Relaxed structures: Ru8CuAl7

In Ru8CuAl7, one Al atom in 14 (site 2 of 3) was replaced by Zn or In. All runs used one cell of 32 atoms, in which the atoms and the lattice relaxed.

Ru8CuAl7 (I4/mmm), relaxed in PBEsol (Quantum ESPRESSO):
{"group": "I4/mmm", "cell": {"a": 8.407, "c": 5.922}, "sites": [["Al", "2b", 0, 0, 0.5], ["Al", "4c", 0, 0.5, 0], ["Al", "8h", 0.2483, 0.2483, 0.5], ["Cu", "2a", 0, 0, 0], ["Ru", "16n", 0, 0.2487, 0.2461]]}

Zn substituting for Al (site 2 of 3) in Ru8CuAl7 (I4/mmm), 1 in 14, relaxed in r2SCAN (VASP):
{"group": "Amm2", "cell": {"a": 5.939, "b": 11.93, "c": 11.928}, "sites": [["Al", "2a", 0, 0, 0.2512], ["Al", "2a", 0, 0, 0.5007], ["Al", "2b", 0.5, 0, 0.2485], ["Al", "2b", 0.5, 0, 0.7524], ["Al", "2b", 0.5, 0, 0.9986], ["Al", "4d", 0, 0.2481, 0.5005], ["Al", "4d", 0, 0.2489, 0.2495], ["Al", "4e", 0.5, 0.2485, 0.9997], ["Al", "4e", 0.5, 0.2494, 0.2503], ["Cu", "2a", 0, 0, 0.9996], ["Cu", "2b", 0.5, 0, 0.5003], ["Ru", "8f", 0.2456, 0.1255, 0.8757], ["Ru", "8f", 0.2479, 0.1241, 0.1241], ["Ru", "8f", 0.2534, 0.1241, 0.3757], ["Ru", "8f", 0.2543, 0.1251, 0.6245], ["Zn", "2a", 0, 0, 0.7487]]}

Zn substituting for Al (site 2 of 3) in Ru8CuAl7 (I4/mmm), 1 in 14, relaxed in PBEsol (Quantum ESPRESSO):
{"group": "Amm2", "cell": {"a": 5.918, "b": 11.892, "c": 11.896}, "sites": [["Al", "2a", 0, 0, 0.2511], ["Al", "2a", 0, 0, 0.5008], ["Al", "2b", 0.5, 0, 0.2489], ["Al", "2b", 0.5, 0, 0.7525], ["Al", "2b", 0.5, 0, 0.9983], ["Al", "4d", 0, 0.2482, 0.5007], ["Al", "4d", 0, 0.249, 0.2493], ["Al", "4e", 0.5, 0.2485, 0.9997], ["Al", "4e", 0.5, 0.2496, 0.2503], ["Cu", "2a", 0, 0, 0.9998], ["Cu", "2b", 0.5, 0, 0.5001], ["Ru", "8f", 0.2447, 0.1254, 0.8756], ["Ru", "8f", 0.2479, 0.1239, 0.124], ["Ru", "8f", 0.2534, 0.1241, 0.3759], ["Ru", "8f", 0.2547, 0.1248, 0.6245], ["Zn", "2a", 0, 0, 0.7486]]}

In substituting for Al (site 2 of 3) in Ru8CuAl7 (I4/mmm), 1 in 14, relaxed in r2SCAN (VASP):
{"group": "Amm2", "cell": {"a": 5.978, "b": 11.998, "c": 11.972}, "sites": [["Al", "2a", 0, 0, 0.2517], ["Al", "2a", 0, 0, 0.4991], ["Al", "2b", 0.5, 0, 0.0003], ["Al", "2b", 0.5, 0, 0.248], ["Al", "2b", 0.5, 0, 0.7518], ["Al", "4d", 0, 0.2477, 0.2501], ["Al", "4d", 0, 0.248, 0.5], ["Al", "4e", 0.5, 0.2477, 0.2496], ["Al", "4e", 0.5, 0.2486, 0.0004], ["Cu", "2a", 0, 0, 0.9989], ["Cu", "2b", 0.5, 0, 0.4998], ["In", "2a", 0, 0, 0.7501], ["Ru", "8f", 0.2461, 0.1234, 0.1243], ["Ru", "8f", 0.2528, 0.1289, 0.8784], ["Ru", "8f", 0.254, 0.1235, 0.3754], ["Ru", "8f", 0.2584, 0.1281, 0.6219]]}

In substituting for Al (site 2 of 3) in Ru8CuAl7 (I4/mmm), 1 in 14, relaxed in PBEsol (Quantum ESPRESSO):
{"group": "Amm2", "cell": {"a": 5.957, "b": 11.957, "c": 11.936}, "sites": [["Al", "2a", 0, 0, 0.2516], ["Al", "2a", 0, 0, 0.4993], ["Al", "2b", 0.5, 0, 0.0002], ["Al", "2b", 0.5, 0, 0.2483], ["Al", "2b", 0.5, 0, 0.7517], ["Al", "4d", 0, 0.2481, 0.25], ["Al", "4d", 0, 0.2482, 0.5001], ["Al", "4e", 0.5, 0.2479, 0.2496], ["Al", "4e", 0.5, 0.2487, 0.0004], ["Cu", "2a", 0, 0, 0.9989], ["Cu", "2b", 0.5, 0, 0.4996], ["In", "2a", 0, 0, 0.7501], ["Ru", "8f", 0.2459, 0.1234, 0.1243], ["Ru", "8f", 0.2522, 0.1285, 0.8783], ["Ru", "8f", 0.2543, 0.1235, 0.3755], ["Ru", "8f", 0.2584, 0.1276, 0.6219]]}
